Relaxed structures: Ga2CO

In Ga2CO, every Ga atom was replaced by Al or In. Each began in the structure of Ga2CO, and the atoms and the lattice relaxed within its symmetry.

Al2CO (P3m1), held on the lattice of Ga2CO, relaxed in r2SCAN:
{"group": "P3m1", "cell": {"a": 3.301, "c": 5.223}, "sites": [["Al", "1a", 0, 0, 0.5174], ["Al", "1c", "2/3", "1/3", 0.9685], ["C", "1a", 0, 0, 0.8855], ["O", "1c", "2/3", "1/3", 0.3887]]}
